Relaxed structures: AgNaCl2

In AgNaCl2, every Cl atom was replaced by F, Br or I. Each began in the structure of AgNaCl2, and the atoms and the lattice relaxed within its symmetry.

AgNaBr2 (R-3m), relaxed in PBEsol (VASP):
{"group": "R-3m", "cell": {"a": 4.145, "c": 19.682}, "sites": [["Ag", "3b", 0, 0, 0.5], ["Br", "6c", 0, 0, 0.2453], ["Na", "3a", 0, 0, 0]]}

AgNaBr2 (R-3m), held on the lattice of AgNaCl2, relaxed in PBEsol (VASP):
{"group": "R-3m", "cell": {"a": 3.958, "c": 18.627}, "sites": [["Ag", "3b", 0, 0, 0.5], ["Br", "6c", 0, 0, 0.2484], ["Na", "3a", 0, 0, 0]]}
